Relaxed structures: BaPbZr2O6

Biaxial strain was applied to BaPbZr2O6 in the (001) plane. Positive strain is tensile. Indices refer to the conventional cell of the ordered crystal (Amm2). On the cubic axes of the simpler crystal in which Ba and Pb aren't told apart, (001) is of the type {110}. The atoms and the rest of the lattice relaxed, so that the only stress is the imposed one.

BaPbZr2O6 (Amm2), +1.5% biaxial strain in the (001) plane, relaxed in PBEsol (VASP):
{"group": "Amm2", "cell": {"a": 8.451, "b": 5.976, "c": 5.887}, "sites": [["Ba", "2b", 0.5, 0, 0.0041], ["O", "2a", 0, 0, 0.4662], ["O", "2b", 0.5, 0, 0.4935], ["O", "8f", 0.2511, 0.2394, 0.2304], ["Pb", "2a", 0, 0, 0.0669], ["Zr", "4c", 0.2495, 0, 0.5037]]}

BaPbZr2O6 (Amm2), +3% biaxial strain in the (001) plane, relaxed in PBEsol (VASP):
{"group": "Amm2", "cell": {"a": 8.576, "b": 6.064, "c": 5.822}, "sites": [["Ba", "2b", 0.5, 0, 0.0045], ["O", "2a", 0, 0, 0.4682], ["O", "2b", 0.5, 0, 0.4958], ["O", "8f", 0.2513, 0.239, 0.2295], ["Pb", "2a", 0, 0, 0.0667], ["Zr", "4c", 0.2499, 0, 0.5033]]}

BaPbZr2O6 (Amm2), +4.5% biaxial strain in the (001) plane, relaxed in PBEsol (VASP):
{"group": "Amm2", "cell": {"a": 8.701, "b": 6.153, "c": 5.759}, "sites": [["Ba", "2b", 0.5, 0, 0.0047], ["O", "2a", 0, 0, 0.4697], ["O", "2b", 0.5, 0, 0.4976], ["O", "8f", 0.2517, 0.2387, 0.2289], ["Pb", "2a", 0, 0, 0.0664], ["Zr", "4c", 0.2502, 0, 0.503]]}

BaPbZr2O6 (Amm2), +4.5% biaxial strain in the (001) plane, other dimensions held, relaxed in PBEsol (VASP):
{"group": "Amm2", "cell": {"a": 8.701, "b": 6.153, "c": 5.958}, "sites": [["Ba", "2b", 0.5, 0, 0.0084], ["O", "2a", 0, 0, 0.4657], ["O", "2b", 0.5, 0, 0.4922], ["O", "8f", 0.2525, 0.2408, 0.2264], ["Pb", "2a", 0, 0, 0.0788], ["Zr", "4c", 0.2512, 0, 0.5046]]}
